Relaxed structures: Mo3S5Se

One point defect at a time was put into Mo3S5Se: Se-on-S antisite (site 1 of 5); Mo-on-S antisite (site 3 of 5); S-on-Se antisite. The perfect cell has 36 atoms. Its lattice was held, and the atoms relaxed.

Mo3S5Se (P3m1), relaxed in r2SCAN+rVV10:
{"group": "P3m1", "cell": {"a": 3.196, "c": 18.744}, "sites": [["Mo", "1a", 0, 0, 0.6635], ["Mo", "1b", "1/3", "2/3", 0.3342], ["Mo", "1c", "2/3", "1/3", 0.0061], ["S", "1a", 0, 0, 0.2516], ["S", "1a", 0, 0, 0.4167], ["S", "1b", "1/3", "2/3", 0.0879], ["S", "1c", "2/3", "1/3", 0.5809], ["S", "1c", "2/3", "1/3", 0.7461], ["Se", "1b", "1/3", "2/3", 0.915]]}

Mo3S5Se (P3m1), relaxed in rVV10:
{"group": "P3m1", "cell": {"a": 3.241, "c": 18.697}, "sites": [["Mo", "1a", 0, 0, 0.3367], ["Mo", "1b", "1/3", "2/3", 0.6657], ["Mo", "1c", "2/3", "1/3", 0.9935], ["S", "1a", 0, 0, 0.5819], ["S", "1a", 0, 0, 0.7496], ["S", "1b", "1/3", "2/3", 0.9105], ["S", "1c", "2/3", "1/3", 0.2529], ["S", "1c", "2/3", "1/3", 0.4206], ["Se", "1b", "1/3", "2/3", 0.0866]]}

A neutral Se-on-S antisite (site 1 of 5) in Mo3S5Se (P3m1), 36-atom cell, relaxed in r2SCAN+rVV10:
{"group": "P3m1", "cell": {"a": 6.393, "c": 18.744}, "sites": [["Mo", "1a", 0, 0, 0.0062], ["Mo", "1b", "1/3", "2/3", 0.3329], ["Mo", "1c", "2/3", "1/3", 0.6652], ["Mo", "3d", 0.168, 0.336, 0.6652], ["Mo", "3d", 0.3334, 0.1667, 0.3332], ["Mo", "3d", 0.5, 0, 0.0062], ["S", "1a", 0, 0, 0.7464], ["S", "1b", "1/3", "2/3", 0.088], ["S", "1c", "2/3", "1/3", 0.2506], ["S", "1c", "2/3", "1/3", 0.4159], ["S", "3d", 0.1665, 0.333, 0.2505], ["S", "3d", 0.1671, 0.3342, 0.4155], ["S", "3d", 0.3334, 0.1667, 0.088], ["S", "3d", 0.5, 0, 0.5827], ["S", "3d", 0.5002, 0.0004, 0.748], ["Se", "1a", 0, 0, 0.5742], ["Se", "1b", "1/3", "2/3", 0.9152], ["Se", "3d", 0.3332, 0.1666, 0.9152]]}

A neutral Se-on-S antisite (site 1 of 5) in Mo3S5Se (P3m1), 36-atom cell, relaxed in rVV10:
{"group": "P3m1", "cell": {"a": 6.481, "c": 18.697}, "sites": [["Mo", "1a", 0, 0, 0.0067], ["Mo", "1b", "1/3", "2/3", 0.3328], ["Mo", "1c", "2/3", "1/3", 0.6651], ["Mo", "3d", 0.1681, 0.3362, 0.6651], ["Mo", "3d", 0.3334, 0.1667, 0.3333], ["Mo", "3d", 0.5, 0, 0.0066], ["S", "1a", 0, 0, 0.7474], ["S", "1b", "1/3", "2/3", 0.0897], ["S", "1c", "2/3", "1/3", 0.2494], ["S", "1c", "2/3", "1/3", 0.4172], ["S", "3d", 0.1664, 0.3329, 0.2492], ["S", "3d", 0.1672, 0.3344, 0.4168], ["S", "3d", 0.3334, 0.1667, 0.0897], ["S", "3d", 0.5, 0.0001, 0.5812], ["S", "3d", 0.5002, 0.0005, 0.7491], ["Se", "1a", 0, 0, 0.5722], ["Se", "1b", "1/3", "2/3", 0.9136], ["Se", "3d", 0.3332, 0.1666, 0.9136]]}

A neutral Mo-on-S antisite (site 3 of 5) in Mo3S5Se (P3m1), 36-atom cell, spin-polarized, relaxed in r2SCAN+rVV10:
{"group": "P3m1", "cell": {"a": 6.393, "c": 18.744}, "sites": [["Mo", "1a", 0, 0, 0.1159], ["Mo", "1a", 0, 0, 0.3305], ["Mo", "1b", "1/3", "2/3", 0.663], ["Mo", "1c", "2/3", "1/3", 0.0093], ["Mo", "3d", 0.0008, 0.5004, 0.3289], ["Mo", "3d", 0.1648, 0.3296, 0.0092], ["Mo", "3d", 0.3333, 0.1667, 0.663], ["S", "1b", "1/3", "2/3", 0.2464], ["S", "1b", "1/3", "2/3", 0.4119], ["S", "1c", "2/3", "1/3", 0.5804], ["S", "1c", "2/3", "1/3", 0.7457], ["S", "3d", 0.1666, 0.3333, 0.5804], ["S", "3d", 0.1667, 0.3333, 0.7457], ["S", "3d", 0.3295, 0.1648, 0.2462], ["S", "3d", 0.3348, 0.1674, 0.412], ["S", "3d", 0.502, 0.0041, 0.0917], ["Se", "1a", 0, 0, 0.9188], ["Se", "3d", 0.5004, 0.0007, 0.9182]]}

A neutral Mo-on-S antisite (site 3 of 5) in Mo3S5Se (P3m1), 36-atom cell, spin-polarized, relaxed in rVV10:
{"group": "P3m1", "cell": {"a": 6.481, "c": 18.697}, "sites": [["Mo", "1a", 0, 0, 0.115], ["Mo", "1a", 0, 0, 0.3325], ["Mo", "1b", "1/3", "2/3", 0.6625], ["Mo", "1c", "2/3", "1/3", 0.0082], ["Mo", "3d", 0.0008, 0.5004, 0.3308], ["Mo", "3d", 0.1644, 0.3288, 0.0082], ["Mo", "3d", 0.3333, 0.1667, 0.6626], ["S", "1b", "1/3", "2/3", 0.247], ["S", "1b", "1/3", "2/3", 0.4149], ["S", "1c", "2/3", "1/3", 0.5788], ["S", "1c", "2/3", "1/3", 0.7465], ["S", "3d", 0.1666, 0.3332, 0.5787], ["S", "3d", 0.1667, 0.3334, 0.7465], ["S", "3d", 0.3292, 0.1646, 0.2468], ["S", "3d", 0.3348, 0.1674, 0.4151], ["S", "3d", 0.5021, 0.0043, 0.0919], ["Se", "1a", 0, 0, 0.9155], ["Se", "3d", 0.5004, 0.0008, 0.9151]]}

A neutral S-on-Se antisite in Mo3S5Se (P3m1), 36-atom cell, relaxed in r2SCAN+rVV10:
{"group": "P3m1", "cell": {"a": 6.393, "c": 18.744}, "sites": [["Mo", "1a", 0, 0, 0.0048], ["Mo", "1b", "1/3", "2/3", 0.334], ["Mo", "1c", "2/3", "1/3", 0.6643], ["Mo", "3d", 0.0027, 0.5014, 0.0048], ["Mo", "3d", 0.1667, 0.3334, 0.664], ["Mo", "3d", 0.3333, 0.1667, 0.3341], ["S", "1a", 0, 0, 0.5814], ["S", "1a", 0, 0, 0.7465], ["S", "1b", "1/3", "2/3", 0.0881], ["S", "1b", "1/3", "2/3", 0.9224], ["S", "1c", "2/3", "1/3", 0.2514], ["S", "1c", "2/3", "1/3", 0.4166], ["S", "3d", 0.0007, 0.5003, 0.7467], ["S", "3d", 0.1666, 0.3332, 0.2514], ["S", "3d", 0.1667, 0.3334, 0.4166], ["S", "3d", 0.3336, 0.1668, 0.0865], ["S", "3d", 0.5001, 0.0003, 0.5815], ["Se", "3d", 0.3335, 0.1667, 0.9137]]}

A neutral S-on-Se antisite in Mo3S5Se (P3m1), 36-atom cell, relaxed in rVV10:
{"group": "P3m1", "cell": {"a": 6.481, "c": 18.697}, "sites": [["Mo", "1a", 0, 0, 0.3341], ["Mo", "1b", "1/3", "2/3", 0.6642], ["Mo", "1c", "2/3", "1/3", 0.0052], ["Mo", "3d", 0, 0.5, 0.3342], ["Mo", "3d", 0.1652, 0.3305, 0.0052], ["Mo", "3d", 0.3333, 0.1666, 0.6638], ["S", "1a", 0, 0, 0.0897], ["S", "1a", 0, 0, 0.9214], ["S", "1b", "1/3", "2/3", 0.2502], ["S", "1b", "1/3", "2/3", 0.4179], ["S", "1c", "2/3", "1/3", 0.5799], ["S", "1c", "2/3", "1/3", 0.7475], ["S", "3d", 0.0003, 0.5002, 0.088], ["S", "3d", 0.1662, 0.3325, 0.7478], ["S", "3d", 0.1668, 0.3337, 0.58], ["S", "3d", 0.3333, 0.1666, 0.4179], ["S", "3d", 0.3334, 0.1667, 0.2502], ["Se", "3d", 0.0001, 0.5001, 0.9121]]}
